Computed properties of HfTiSn2S5Se3 (Pm)

HfTiSn2S5Se3 was derived from Zr2Sn2S5Se3 (Pm; itself made from SnS2 by substitution) by replacing Zr by Ti, then replacing 50% of the Ti by Hf in an ordered pattern.

How was it computed?
Structure relaxed by r2SCAN+D3(BJ) in the program VASP. Also run on that structure: LDA (GPAW). Relaxed separately: rev-vdW-DF2 (VASP).

Computing times, on virtual CPUs of a shared Intel Xeon server
Method | k-points | One run
r2SCAN+D3(BJ) (VASP) | 5×10×3 | not given
r2SCAN+D3(BJ) (GPAW) | 5×10×3 | 5.8 min on 8 CPUs
rev-vdW-DF2 (VASP) | 5×10×3 | not given
LDA (GPAW) | 5×10×3 | 3.8 min on 8 CPUs
r2SCAN+rVV10 (VASP) | 5×10×3 | not given
One run is the wall time to compute the 12-atom cell from scratch, at fixed geometry with those k-points, plus any analysis of its bands, orbitals and charges, which differs between methods.

The formation energy's elemental references include the S8 molecule. The density of states is a broadened average over interpolated bands, and can be 20% or more from the value at the Fermi level itself.

Where are the atoms?
The crystal is monoclinic (Pm). Its primitive cell in POSCAR format:
HfTiSn2S5Se3
1.0
6.4147 0 -0.0487
0 3.6372 0
-0.135 0 11.9983
S Se Hf Ti Sn
5 3 1 1 2
Direct
0.8314 0.5 0.8766
0.3305 0 0.8755
0.1553 0.5 0.6169
0.3168 0 0.3838
0.1568 0.5 0.1162
0.6782 0 0.6296
0.8497 0.5 0.3749
0.6681 0 0.1308
0.0023 0 0.993
0.0124 0 0.5077
0.4945 0.5 0.9991
0.504 0.5 0.4959

What does the calculation predict?
Method | Formation energy (eV/atom) | Volume per atom (Å³) | Density of states within 0.4 eV of E_F (states/eV per atom)
r2SCAN+D3(BJ) | −1.013 | 23.33 | 0.17
rev-vdW-DF2 | −0.898 | 23.17 | 0.26
LDA | n/a | n/a | 0.26

It has no band gap in r2SCAN+D3(BJ), and the states at the Fermi level are mainly Se p and S p.